Relaxed structures: CdS

A uniaxial stress strained CdS along [1-100]. Positive strain is tensile. The atoms and the rest of the lattice relaxed, so that the only stress is the imposed one.

CdS (R3m), relaxed in LDA (SIESTA):
{"group": "R3m", "cell": {"a": 4.063, "c": 49.668}, "sites": [["Cd", "3a", 0, 0, 0.1333], ["Cd", "3a", 0, 0, 0.2667], ["Cd", "3a", 0, 0, 0.4], ["Cd", "3a", 0, 0, 0.5333], ["Cd", "3a", 0, 0, 0], ["S", "3a", 0, 0, 0.0501], ["S", "3a", 0, 0, 0.1834], ["S", "3a", 0, 0, 0.3168], ["S", "3a", 0, 0, 0.4501], ["S", "3a", 0, 0, 0.5835]]}

CdS (R3m), -3% uniaxial strain along [1-100], relaxed in HSE06 (VASP):
{"group": "Cm", "cell": {"a": 7.005, "b": 4.231, "c": 17.246, "beta": 98.06}, "sites": [["Cd", "2a", 0.0051, 0, 0.9995], ["Cd", "2a", 0.1025, 0.5, 0.7995], ["Cd", "2a", 0.229, 0.5, 0.1997], ["Cd", "2a", 0.3668, 0.5, 0.5995], ["Cd", "2a", 0.4645, 0, 0.3996], ["S", "2a", 0.0439, 0.5, 0.6502], ["S", "2a", 0.1822, 0.5, 0.0503], ["S", "2a", 0.3224, 0.5, 0.4502], ["S", "2a", 0.406, 0, 0.2502], ["S", "2a", 0.4604, 0.5, 0.8501]]}

CdS (R3m), -3% uniaxial strain along [1-100], relaxed in PBEsol (VASP):
{"group": "Cm", "cell": {"a": 6.936, "b": 4.192, "c": 17.087, "beta": 98.07}, "sites": [["Cd", "2a", 0.0052, 0, 0.9994], ["Cd", "2a", 0.1036, 0.5, 0.7994], ["Cd", "2a", 0.2281, 0.5, 0.1995], ["Cd", "2a", 0.3665, 0.5, 0.5994], ["Cd", "2a", 0.4646, 0, 0.3994], ["S", "2a", 0.0434, 0.5, 0.6503], ["S", "2a", 0.1821, 0.5, 0.0504], ["S", "2a", 0.3229, 0.5, 0.4503], ["S", "2a", 0.4049, 0, 0.2503], ["S", "2a", 0.4618, 0.5, 0.8502]]}

CdS (R3m), -3% uniaxial strain along [1-100], relaxed in r2SCAN (VASP):
{"group": "Cm", "cell": {"a": 6.999, "b": 4.231, "c": 17.223, "beta": 98.1}, "sites": [["Cd", "2a", 0.0055, 0, 0.9995], ["Cd", "2a", 0.1031, 0.5, 0.7995], ["Cd", "2a", 0.2283, 0.5, 0.1996], ["Cd", "2a", 0.3663, 0.5, 0.5995], ["Cd", "2a", 0.4648, 0, 0.3995], ["S", "2a", 0.0432, 0.5, 0.6502], ["S", "2a", 0.1823, 0.5, 0.0503], ["S", "2a", 0.3231, 0.5, 0.4502], ["S", "2a", 0.405, 0, 0.2502], ["S", "2a", 0.4615, 0.5, 0.8502]]}

CdS (R3m), -3% uniaxial strain along [1-100], relaxed in LDA (SIESTA):
{"group": "Cm", "cell": {"a": 6.827, "b": 4.133, "c": 16.822, "beta": 98.09}, "sites": [["Cd", "2a", 0.0045, 0, 0.9995], ["Cd", "2a", 0.1052, 0.5, 0.7995], ["Cd", "2a", 0.2271, 0.5, 0.1994], ["Cd", "2a", 0.3643, 0.5, 0.5995], ["Cd", "2a", 0.4669, 0, 0.3994], ["S", "2a", 0.0408, 0.5, 0.6503], ["S", "2a", 0.181, 0.5, 0.0502], ["S", "2a", 0.3257, 0.5, 0.4503], ["S", "2a", 0.4033, 0, 0.2503], ["S", "2a", 0.464, 0.5, 0.8503]]}

CdS (R3m), -1.5% uniaxial strain along [1-100], relaxed in HSE06 (VASP):
{"group": "Cm", "cell": {"a": 7.113, "b": 4.199, "c": 17.195, "beta": 98.06}, "sites": [["Cd", "2a", 0.0025, 0, 0.9997], ["Cd", "2a", 0.101, 0.5, 0.7998], ["Cd", "2a", 0.2315, 0.5, 0.2], ["Cd", "2a", 0.3669, 0.5, 0.5998], ["Cd", "2a", 0.4655, 0, 0.3999], ["S", "2a", 0.0472, 0.5, 0.6499], ["S", "2a", 0.1828, 0.5, 0.05], ["S", "2a", 0.3193, 0.5, 0.4499], ["S", "2a", 0.4116, 0, 0.2499], ["S", "2a", 0.4547, 0.5, 0.8498]]}

CdS (R3m), -1.5% uniaxial strain along [1-100], relaxed in PBEsol (VASP):
{"group": "Cm", "cell": {"a": 7.043, "b": 4.16, "c": 17.036, "beta": 98.06}, "sites": [["Cd", "2a", 0.0025, 0, 0.9997], ["Cd", "2a", 0.1014, 0.5, 0.7997], ["Cd", "2a", 0.231, 0.5, 0.1999], ["Cd", "2a", 0.3666, 0.5, 0.5998], ["Cd", "2a", 0.4658, 0, 0.3998], ["S", "2a", 0.0468, 0.5, 0.65], ["S", "2a", 0.1827, 0.5, 0.0501], ["S", "2a", 0.3197, 0.5, 0.45], ["S", "2a", 0.4111, 0, 0.25], ["S", "2a", 0.4553, 0.5, 0.8499]]}

CdS (R3m), -1.5% uniaxial strain along [1-100], relaxed in r2SCAN (VASP):
{"group": "Cm", "cell": {"a": 7.108, "b": 4.198, "c": 17.171, "beta": 98.08}, "sites": [["Cd", "2a", 0.0026, 0, 0.9997], ["Cd", "2a", 0.1012, 0.5, 0.7998], ["Cd", "2a", 0.2311, 0.5, 0.1999], ["Cd", "2a", 0.3667, 0.5, 0.5998], ["Cd", "2a", 0.4658, 0, 0.3998], ["S", "2a", 0.0468, 0.5, 0.6499], ["S", "2a", 0.1828, 0.5, 0.05], ["S", "2a", 0.3197, 0.5, 0.4499], ["S", "2a", 0.4112, 0, 0.2499], ["S", "2a", 0.4551, 0.5, 0.8498]]}

CdS (R3m), -1.5% uniaxial strain along [1-100], relaxed in LDA (SIESTA):
{"group": "Cm", "cell": {"a": 6.932, "b": 4.097, "c": 16.776, "beta": 98.07}, "sites": [["Cd", "2a", 0.0024, 0, 0.9998], ["Cd", "2a", 0.1024, 0.5, 0.7998], ["Cd", "2a", 0.2304, 0.5, 0.1996], ["Cd", "2a", 0.3658, 0.5, 0.5998], ["Cd", "2a", 0.4664, 0, 0.3997], ["S", "2a", 0.0457, 0.5, 0.65], ["S", "2a", 0.1824, 0.5, 0.0499], ["S", "2a", 0.3206, 0.5, 0.45], ["S", "2a", 0.4103, 0, 0.25], ["S", "2a", 0.4566, 0.5, 0.85]]}

CdS (R3m), +1.5% uniaxial strain along [1-100], relaxed in HSE06 (VASP):
{"group": "Cm", "cell": {"a": 7.33, "b": 4.14, "c": 17.078, "beta": 98.1}, "sites": [["Cd", "2a", 0.0991, 0.5, 0.8004], ["Cd", "2a", 0.2352, 0.5, 0.2007], ["Cd", "2a", 0.3667, 0.5, 0.6005], ["Cd", "2a", 0.4678, 0, 0.4005], ["Cd", "2a", 0.4977, 0.5, 0.0004], ["S", "2a", 0.0525, 0.5, 0.6492], ["S", "2a", 0.1836, 0.5, 0.0494], ["S", "2a", 0.314, 0.5, 0.4492], ["S", "2a", 0.421, 0, 0.2493], ["S", "2a", 0.4453, 0.5, 0.8491]]}

CdS (R3m), +1.5% uniaxial strain along [1-100], relaxed in PBEsol (VASP):
{"group": "Cm", "cell": {"a": 7.258, "b": 4.099, "c": 16.914, "beta": 98.09}, "sites": [["Cd", "2a", 0.0992, 0.5, 0.8004], ["Cd", "2a", 0.2352, 0.5, 0.2006], ["Cd", "2a", 0.3668, 0.5, 0.6004], ["Cd", "2a", 0.4675, 0, 0.4004], ["Cd", "2a", 0.4977, 0.5, 0.0004], ["S", "2a", 0.0528, 0.5, 0.6492], ["S", "2a", 0.1837, 0.5, 0.0494], ["S", "2a", 0.3136, 0.5, 0.4493], ["S", "2a", 0.4211, 0, 0.2493], ["S", "2a", 0.4453, 0.5, 0.8492]]}

CdS (R3m), +1.5% uniaxial strain along [1-100], relaxed in r2SCAN (VASP):
{"group": "Cm", "cell": {"a": 7.324, "b": 4.136, "c": 17.049, "beta": 98.1}, "sites": [["Cd", "2a", 0.099, 0.5, 0.8005], ["Cd", "2a", 0.2354, 0.5, 0.2007], ["Cd", "2a", 0.3668, 0.5, 0.6005], ["Cd", "2a", 0.4676, 0, 0.4005], ["Cd", "2a", 0.4976, 0.5, 0.0004], ["S", "2a", 0.0527, 0.5, 0.6492], ["S", "2a", 0.1836, 0.5, 0.0493], ["S", "2a", 0.3137, 0.5, 0.4492], ["S", "2a", 0.4214, 0, 0.2492], ["S", "2a", 0.4451, 0.5, 0.8491]]}

CdS (R3m), +1.5% uniaxial strain along [1-100], relaxed in LDA (SIESTA):
{"group": "Cm", "cell": {"a": 7.143, "b": 4.031, "c": 16.66, "beta": 98.08}, "sites": [["Cd", "2a", 0.0984, 0.5, 0.8004], ["Cd", "2a", 0.2358, 0.5, 0.2003], ["Cd", "2a", 0.3674, 0.5, 0.6004], ["Cd", "2a", 0.467, 0, 0.4004], ["Cd", "2a", 0.4977, 0.5, 0.0005], ["S", "2a", 0.0536, 0.5, 0.6494], ["S", "2a", 0.1838, 0.5, 0.0493], ["S", "2a", 0.3129, 0.5, 0.4494], ["S", "2a", 0.4221, 0, 0.2493], ["S", "2a", 0.4443, 0.5, 0.8494]]}

CdS (R3m), +3% uniaxial strain along [1-100], relaxed in HSE06 (VASP):
{"group": "Cm", "cell": {"a": 7.438, "b": 4.114, "c": 17.011, "beta": 98.14}, "sites": [["Cd", "2a", 0.0983, 0.5, 0.8008], ["Cd", "2a", 0.237, 0.5, 0.201], ["Cd", "2a", 0.3667, 0.5, 0.6008], ["Cd", "2a", 0.4686, 0, 0.4009], ["Cd", "2a", 0.4956, 0.5, 0.0007], ["S", "2a", 0.0549, 0.5, 0.6488], ["S", "2a", 0.1839, 0.5, 0.049], ["S", "2a", 0.3116, 0.5, 0.4489], ["S", "2a", 0.4252, 0, 0.2489], ["S", "2a", 0.4412, 0.5, 0.8488]]}

CdS (R3m), +3% uniaxial strain along [1-100], relaxed in PBEsol (VASP):
{"group": "Cm", "cell": {"a": 7.365, "b": 4.071, "c": 16.844, "beta": 98.13}, "sites": [["Cd", "2a", 0.0982, 0.5, 0.8008], ["Cd", "2a", 0.237, 0.5, 0.201], ["Cd", "2a", 0.3669, 0.5, 0.6008], ["Cd", "2a", 0.4684, 0, 0.4008], ["Cd", "2a", 0.4955, 0.5, 0.0007], ["S", "2a", 0.0553, 0.5, 0.6489], ["S", "2a", 0.1841, 0.5, 0.049], ["S", "2a", 0.311, 0.5, 0.4489], ["S", "2a", 0.4255, 0, 0.2489], ["S", "2a", 0.4409, 0.5, 0.8488]]}

CdS (R3m), +3% uniaxial strain along [1-100], relaxed in r2SCAN (VASP):
{"group": "Cm", "cell": {"a": 7.432, "b": 4.108, "c": 16.978, "beta": 98.14}, "sites": [["Cd", "2a", 0.0982, 0.5, 0.8008], ["Cd", "2a", 0.2373, 0.5, 0.2011], ["Cd", "2a", 0.3667, 0.5, 0.6009], ["Cd", "2a", 0.4687, 0, 0.4009], ["Cd", "2a", 0.4953, 0.5, 0.0008], ["S", "2a", 0.0551, 0.5, 0.6488], ["S", "2a", 0.1838, 0.5, 0.049], ["S", "2a", 0.3113, 0.5, 0.4488], ["S", "2a", 0.4257, 0, 0.2489], ["S", "2a", 0.4408, 0.5, 0.8488]]}

CdS (R3m), +3% uniaxial strain along [1-100], relaxed in LDA (SIESTA):
{"group": "Cm", "cell": {"a": 7.249, "b": 4.002, "c": 16.589, "beta": 98.11}, "sites": [["Cd", "2a", 0.0969, 0.5, 0.8008], ["Cd", "2a", 0.2383, 0.5, 0.2007], ["Cd", "2a", 0.3677, 0.5, 0.6008], ["Cd", "2a", 0.4675, 0, 0.4007], ["Cd", "2a", 0.4955, 0.5, 0.0008], ["S", "2a", 0.0565, 0.5, 0.649], ["S", "2a", 0.1842, 0.5, 0.0489], ["S", "2a", 0.3098, 0.5, 0.449], ["S", "2a", 0.4273, 0, 0.2489], ["S", "2a", 0.4392, 0.5, 0.849]]}

CdS (R3m), +3% uniaxial strain along [1-100], other dimensions held, relaxed in HSE06 (VASP):
{"group": "Cm", "cell": {"a": 7.438, "b": 4.169, "c": 17.148, "beta": 98.31}, "sites": [["Cd", "2a", 0.0988, 0.5, 0.8007], ["Cd", "2a", 0.2357, 0.5, 0.201], ["Cd", "2a", 0.3667, 0.5, 0.6008], ["Cd", "2a", 0.4679, 0, 0.4008], ["Cd", "2a", 0.4971, 0.5, 0.0006], ["S", "2a", 0.0533, 0.5, 0.6489], ["S", "2a", 0.1838, 0.5, 0.0491], ["S", "2a", 0.3133, 0.5, 0.449], ["S", "2a", 0.4223, 0, 0.249], ["S", "2a", 0.4442, 0.5, 0.8488]]}

CdS (R3m), +3% uniaxial strain along [1-100], other dimensions held, relaxed in PBEsol (VASP):
{"group": "Cm", "cell": {"a": 7.365, "b": 4.128, "c": 16.989, "beta": 98.31}, "sites": [["Cd", "2a", 0.0989, 0.5, 0.8007], ["Cd", "2a", 0.2355, 0.5, 0.2009], ["Cd", "2a", 0.3669, 0.5, 0.6007], ["Cd", "2a", 0.4675, 0, 0.4008], ["Cd", "2a", 0.497, 0.5, 0.0007], ["S", "2a", 0.0537, 0.5, 0.649], ["S", "2a", 0.1839, 0.5, 0.0491], ["S", "2a", 0.3128, 0.5, 0.449], ["S", "2a", 0.4224, 0, 0.249], ["S", "2a", 0.4442, 0.5, 0.8489]]}

CdS (R3m), +3% uniaxial strain along [1-100], other dimensions held, relaxed in r2SCAN (VASP):
{"group": "Cm", "cell": {"a": 7.432, "b": 4.166, "c": 17.125, "beta": 98.32}, "sites": [["Cd", "2a", 0.0987, 0.5, 0.8007], ["Cd", "2a", 0.2359, 0.5, 0.201], ["Cd", "2a", 0.3667, 0.5, 0.6008], ["Cd", "2a", 0.4679, 0, 0.4008], ["Cd", "2a", 0.497, 0.5, 0.0007], ["S", "2a", 0.0534, 0.5, 0.6489], ["S", "2a", 0.1838, 0.5, 0.049], ["S", "2a", 0.3131, 0.5, 0.4489], ["S", "2a", 0.4227, 0, 0.249], ["S", "2a", 0.4439, 0.5, 0.8488]]}

CdS (R3m), +3% uniaxial strain along [1-100], other dimensions held, relaxed in LDA (SIESTA):
{"group": "Cm", "cell": {"a": 7.249, "b": 4.063, "c": 16.732, "beta": 98.3}, "sites": [["Cd", "2a", 0.0979, 0.5, 0.8008], ["Cd", "2a", 0.2364, 0.5, 0.2007], ["Cd", "2a", 0.367, 0.5, 0.6008], ["Cd", "2a", 0.4675, 0, 0.4007], ["Cd", "2a", 0.497, 0.5, 0.0008], ["S", "2a", 0.054, 0.5, 0.649], ["S", "2a", 0.1839, 0.5, 0.0489], ["S", "2a", 0.3126, 0.5, 0.449], ["S", "2a", 0.4235, 0, 0.249], ["S", "2a", 0.4431, 0.5, 0.849]]}
